Hexagonal Nb2Ti3N5 from first principles

Nb2Ti3N5 was derived from Nb2Mo3N5 (P-6m2; itself made from MoN by substitution) by replacing Mo by Ti.

We optimised the atoms and lattice with plane-wave r2SCAN in VASP, keeping the symmetry. For comparison we relaxed it with PBEsol (VASP) and the machine-learned potential PET-OMat-S.

Computing times, on virtual CPUs of a shared Intel Xeon server
Method | k-points | One run
r2SCAN (VASP) | 13×13×2 | not given
PBEsol (VASP) | 13×13×2 | not given
PET-OMat-S | n/a | under 1 s on 1 CPU
PBEsol+DMFT (w2dynamics) | 20×20×4 | 24 min on 8 CPUs
One run is the wall time to compute the 10-atom cell from scratch, at fixed geometry with those k-points, plus any analysis of its bands, orbitals and charges, which differs between methods. DMFT's k-points and times are for primitive cells, which can have fewer atoms, and one run covers its bands and all the iterations of its loop.

r2SCAN tends to overstate a metal's moments. The density of states is a broadened average over interpolated bands, and can be 20% or more from the value at the Fermi level itself. The spins were started parallel, and another order may lie lower.

The crystal is hexagonal (P-6m2). Its primitive cell in POSCAR format:
Nb2Ti3N5
1.0
2.9236 0 0
-1.4618 2.5319 0
0 0 13.8731
N Nb Ti
5 2 3
Direct
0.6667 0.3333 0.6972
0.6667 0.3333 0.9012
0.6667 0.3333 0.0988
0.6667 0.3333 0.3028
0.6667 0.3333 0.5
0 0 0.7988
0 0 0.2012
0 0 0.5977
0 0 0
0 0 0.4023

Formation energy (eV/atom): r2SCAN gives −1.545, PBEsol gives −1.520, PET-OMat-S gives −1.369
Spin moment per atom (μB): r2SCAN gives 0.29, PBEsol gives 0.09
Volume per atom (Å³): r2SCAN gives 10.27, PBEsol gives 10.00, PET-OMat-S gives 10.37
Bulk modulus (GPa): PET-OMat-S gives 275
Density of states at E_F (states/eV per atom): r2SCAN gives 0.23, PBEsol gives 0.61

It has no band gap in r2SCAN, and the states at the Fermi level are mainly Ti d and Nb d. Dynamical mean-field theory (PBEsol+DMFT in w2dynamics; U = 3.1 eV and J = 0.48 eV on Nb d; U = 4.6 eV and J = 0.57 eV on Ti d; a static U of 6 eV on N p) describes the paramagnet at 600 K. Such results depend on U and J, and some true Mott insulators stay metals. The paramagnet is a Fermi liquid. It has a mass enhancement of 1.3 and no large unscreened d moment.

At 0 K, PET-OMat-S finds no imaginary vibration in a supercell of 40 atoms.